Relaxed structures: CdO

In CdO, a fraction x of the Cd atoms was replaced by Zn. Every composition used one cell of 8 atoms with 4 of these sites, and the atoms and the lattice relaxed.

ZnCd3O4 (Pm-3m), unstable to distortion according to a learned potential, relaxed in PBEsol (VASP):
{"group": "Pm-3m", "cell": {"a": 4.624}, "sites": [["Cd", "3c", 0, 0.5, 0.5], ["O", "1b", 0.5, 0.5, 0.5], ["O", "3d", 0, 0, 0.5], ["Zn", "1a", 0, 0, 0]]}

ZnCdO2 (P4/mmm), relaxed in PBEsol (VASP):
{"group": "P4/mmm", "cell": {"a": 3.205, "c": 4.519}, "sites": [["Cd", "1d", 0.5, 0.5, 0.5], ["O", "1b", 0, 0, 0.5], ["O", "1c", 0.5, 0.5, 0], ["Zn", "1a", 0, 0, 0]]}

ZnCdO2 (P4/mmm), relaxed in LDA (SIESTA):
{"group": "P4/mmm", "cell": {"a": 3.161, "c": 4.462}, "sites": [["Cd", "1d", 0.5, 0.5, 0.5], ["O", "1b", 0, 0, 0.5], ["O", "1c", 0.5, 0.5, 0], ["Zn", "1a", 0, 0, 0]]}

Zn3CdO4 (Pm-3m), unstable to distortion according to a learned potential, relaxed in PBEsol (VASP):
{"group": "Pm-3m", "cell": {"a": 4.414}, "sites": [["Cd", "1b", 0.5, 0.5, 0.5], ["O", "1a", 0, 0, 0], ["O", "3c", 0, 0.5, 0.5], ["Zn", "3d", 0, 0, 0.5]]}
